Au6CdZrSe3S3 (R3)

This crystal was built from Au6CdZrSe6 (R3; itself made from SmCu3Te3 by substitution) by replacing 50% of the Se by S in an ordered pattern.

The geometry is from PBEsol (VASP, 450 eV cutoff) under symmetry constraints. Single-point runs followed with the hybrid PBE0@PBE (GPAW) and SCAN (GPAW).

Computing times, on virtual CPUs of a shared server
Method | k-points | One run
PBEsol (VASP) | 4×4×4 | not given
SCAN (GPAW) | 4×4×4 | 11 min on 8 CPUs
PBE0@PBE (GPAW) | 2×2×2 | 96 s on 4 CPUs
One run is the wall time to compute the 14-atom cell from scratch, at fixed geometry with those k-points, plus any analysis of its bands, orbitals and charges, which differs between methods.

The PBE0@PBE k-mesh misses a band edge, which was reached by a step of 0.35 eV along the PBEsol bands. The formation energy's elemental references include the S8 molecule.

The crystal is trigonal (R3). Its primitive cell in POSCAR format:
Au6CdZrSe3S3
1.0
0 -4.4187 -6.3545
-3.8267 2.2094 -6.3545
3.8267 2.2094 -6.3545
Se S Zr Cd Au
3 3 1 1 6
Direct
0.7191 0.4731 0.1119
0.4731 0.1119 0.7191
0.1119 0.7191 0.4731
0.9258 0.1799 0.5785
0.5785 0.9258 0.1799
0.1799 0.5785 0.9258
0.8132 0.8132 0.8132
0.2113 0.2113 0.2113
0.0433 0.7069 0.2022
0.2022 0.0433 0.7069
0.7069 0.2022 0.0433
0.4606 0.6676 0.9067
0.6676 0.9067 0.4606
0.9067 0.4606 0.6676

Cd has 3 S at 2.54 Å.

Its PBEsol energy of mixing from Au6CdZrSe6 and Au6CdZrS6 in the R3 structure is +14 meV/atom.

Band gap (eV): PBEsol gives 0.26, PBE0@PBE gives 1.51, SCAN gives 0.45
Formation energy (eV/atom): PBEsol gives −0.254
Volume per atom (Å³): PBEsol gives 23.03

Local-orbital WC in the program SIESTA has no result, as its relaxation didn't settle in 14 steps. The machine-learned potential MACE-MPA-0+D3(BJ) has no result, as it relaxes the crystal to another structure.